Relaxed structures: PtCo5Al6

In PtCo5Al6, a fraction x of the Co atoms was replaced by Rh. Every composition used one cell of 12 atoms with 5 of these sites, and the atoms and the lattice relaxed.

PtRh5Al6 (Cmmm), relaxed in PBEsol:
{"group": "Cmmm", "cell": {"a": 4.121, "b": 12.373, "c": 6.28}, "sites": [["Al", "4l", 0, 0.5, 0.2433], ["Al", "8n", 0, 0.1684, 0.2467], ["Pt", "2d", 0, 0, 0.5], ["Rh", "2a", 0, 0, 0], ["Rh", "4i", 0, 0.3339, 0], ["Rh", "4j", 0, 0.3342, 0.5]]}
